Relaxed structures: LiTlO

The crystal structure of LiTlO was changed from Pmmn to P63mc or C2/m. The composition was held, and the atoms and the lattice relaxed within each structure's symmetry.

LiTlO (Pmmn), relaxed in HSE06+D3 (VASP):
{"group": "Pmmn", "origin": 2, "cell": {"a": 3.305, "b": 3.525, "c": 8.438}, "sites": [["Li", "2a", 0.25, 0.25, 0.9749], ["O", "2b", 0.25, 0.75, 0.884], ["Tl", "2a", 0.25, 0.25, 0.3164]]}

LiTlO (Pmmn), relaxed in rVV10 (our DFT code):
{"group": "Pmmn", "origin": 2, "cell": {"a": 3.383, "b": 3.562, "c": 8.473}, "sites": [["Li", "2a", 0.25, 0.25, 0.9732], ["O", "2b", 0.25, 0.75, 0.8859], ["Tl", "2a", 0.25, 0.25, 0.3192]]}

LiTlO (Pmmn), relaxed in r2SCAN+D3(BJ) (our DFT code):
{"group": "Pmmn", "origin": 2, "cell": {"a": 3.307, "b": 3.516, "c": 8.397}, "sites": [["Li", "2a", 0.25, 0.25, 0.9745], ["O", "2b", 0.25, 0.75, 0.8848], ["Tl", "2a", 0.25, 0.25, 0.3179]]}

LiTlO (P63mc), relaxed in rVV10 (our DFT code):
{"group": "P6_3mc", "cell": {"a": 3.341, "c": 10.575}, "sites": [["Li", "2b", "1/3", "2/3", 0.9848], ["O", "2a", 0, 0, 0.4265], ["Tl", "2b", "1/3", "2/3", 0.2704]]}

LiTlO (P63mc), relaxed in r2SCAN+D3(BJ) (our DFT code):
{"group": "P6_3mc", "cell": {"a": 3.276, "c": 10.421}, "sites": [["Li", "2b", "1/3", "2/3", 0.9873], ["O", "2a", 0, 0, 0.4236], ["Tl", "2b", "1/3", "2/3", 0.2709]]}

LiTlO (C2/m), unstable to distortion according to a learned potential, relaxed in rVV10 (our DFT code):
{"group": "C2/m", "cell": {"a": 11.596, "b": 3.322, "c": 5.693, "beta": 111.06}, "sites": [["Li", "4i", 0.1919, 0, 0.3618], ["O", "4i", 0.2492, 0, 0.7277], ["Tl", "4i", 0.1028, 0.5, 0.8197]]}

LiTlO (C2/m), unstable to distortion according to a learned potential, relaxed in r2SCAN+D3(BJ) (our DFT code):
{"group": "C2/m", "cell": {"a": 11.286, "b": 3.241, "c": 5.599, "beta": 111.32}, "sites": [["Li", "4i", 0.1857, 0, 0.3597], ["O", "4i", 0.2476, 0, 0.731], ["Tl", "4i", 0.1022, 0.5, 0.818]]}
